Relaxed structures: Pd2Se3S

Biaxial strain was applied to Pd2Se3S in the (001) plane. Positive strain is tensile. Indices refer to the conventional cell of the ordered crystal (P21). The atoms and the rest of the lattice relaxed, so that the only stress is the imposed one.

Pd2Se3S (P21), -1% biaxial strain in the (001) plane, relaxed in rev-vdW-DF2 (Quantum ESPRESSO):
{"group": "P2_1", "cell": {"a": 5.721, "b": 5.816, "c": 7.589, "beta": 90.66}, "sites": [["Pd", "2a", 0.0049, 0.9941, 0.7564], ["Pd", "2a", 0.4892, 0.0023, 0.2424], ["S", "2a", 0.1049, 0.1184, 0.1624], ["Se", "2a", 0.1116, 0.3845, 0.6623], ["Se", "2a", 0.3826, 0.6147, 0.1406], ["Se", "2a", 0.3965, 0.8859, 0.6516]]}

Pd2Se3S (P21), +1% biaxial strain in the (001) plane, relaxed in rev-vdW-DF2 (Quantum ESPRESSO):
{"group": "P2_1", "cell": {"a": 5.836, "b": 5.933, "c": 7.195, "beta": 90.22}, "sites": [["Pd", "2a", 0.0023, 0.994, 0.7548], ["Pd", "2a", 0.4908, 0.0022, 0.2449], ["S", "2a", 0.1092, 0.1187, 0.1637], ["Se", "2a", 0.1118, 0.3841, 0.6609], ["Se", "2a", 0.3834, 0.6159, 0.1415], ["Se", "2a", 0.3924, 0.8851, 0.6497]]}

Pd2Se3S (P21), +2% biaxial strain in the (001) plane, relaxed in rev-vdW-DF2 (Quantum ESPRESSO):
{"group": "P2_1", "cell": {"a": 5.894, "b": 5.992, "c": 7.002, "beta": 90.09}, "sites": [["Pd", "2a", 0.0016, 0.9939, 0.754], ["Pd", "2a", 0.4911, 0.0022, 0.2462], ["S", "2a", 0.1099, 0.1181, 0.1629], ["Se", "2a", 0.1116, 0.3846, 0.6594], ["Se", "2a", 0.3834, 0.616, 0.1413], ["Se", "2a", 0.3912, 0.8852, 0.6481]]}

Pd2Se3S (P21), +2% biaxial strain in the (001) plane, other dimensions held, relaxed in rev-vdW-DF2 (Quantum ESPRESSO):
{"group": "P2_1", "cell": {"a": 5.894, "b": 5.992, "c": 7.372, "beta": 90.42}, "sites": [["Pd", "2a", 0.0015, 0.994, 0.7541], ["Pd", "2a", 0.4914, 0.0023, 0.2443], ["S", "2a", 0.111, 0.1198, 0.1689], ["Se", "2a", 0.1128, 0.3831, 0.6656], ["Se", "2a", 0.3818, 0.6173, 0.1466], ["Se", "2a", 0.3902, 0.8836, 0.6555]]}
